Computed properties of SnZn4Se5 (I-4m2)

This crystal was modelled from MgZn4O5 (I-4m2; itself made from ZnO by substitution) by replacing O by Se, then replacing Mg by Sn.

Structure relaxed by HSE06 in our DFT code. Also run on that structure: PBEsol+D3(BJ)+U (VASP; U = 7.5 eV on Zn d). Relaxed separately: r2SCAN (our DFT code).

Computing times, on virtual CPUs of a shared AMD EPYC server
Method | k-points | One run
HSE06 (our DFT code) | 4×4×4 | 60 s on 4 CPUs
r2SCAN (our DFT code) | 6×6×6 | 75 s on 1 CPU
PBEsol+D3(BJ)+U (VASP) | 6×6×6 | not given
r2SCAN+rVV10 (our DFT code) | 6×6×6 | 52 s on 1 CPU
TASK (VASP) | 6×6×6 | not given
TPSSh (VASP) | 4×4×4 | not given
One run is the wall time to compute the 10-atom cell from scratch, at fixed geometry with those k-points, plus any analysis of its bands, orbitals and charges, which differs between methods. Semilocal runs correct the energies, forces and stresses of HSE06 (our DFT code) for a coarse k-mesh, and a single run's time leaves them out.

A machine-learned potential finds that this structure, once disturbed, distorts and gains at least 37 meV per atom. The HSE06 k-mesh is coarse, which can put its gap about 0.05 eV off.

{"space_group": "I-4m2 (No. 119)", "abc_angstrom": [4.096, 4.096, 30.577], "angles": [90, 90, 90], "sites": [["Se", "4f", 0, 0.5, 0.1585], ["Se", "4f", 0.5, 0, 0.0669], ["Se", "2d", 0.5, 0, 0.25], ["Sn", "2b", 0, 0, 0.5], ["Zn", "4e", 0, 0, 0.2958], ["Zn", "4e", 0, 0, 0.1128]]}

Property | Method and value
Band gap (eV) | HSE06 gives 1.39, r2SCAN gives 0.98, PBEsol+D3(BJ)+U gives 0.86
Formation energy (eV/atom) | HSE06 gives −0.680, r2SCAN gives −0.661
Volume per atom (Å³) | HSE06 gives 25.64, r2SCAN gives 25.21
Harmonic-mean electron mass (m_e) | PBEsol+D3(BJ)+U gives 0.439
Harmonic-mean hole mass (m_e) | r2SCAN gives 0.83, PBEsol+D3(BJ)+U gives 1.14
Highest TO phonon at Γ (cm⁻¹) | HSE06 gives 231, r2SCAN gives 231

In HSE06 the gap is indirect. TASK in the program VASP disagrees on the harmonic-mean electron mass, giving 0.662 m_e.

At 0 K, HSE06 finds it unstable, with imaginary vibration at the zone centre (down to 30i cm⁻¹).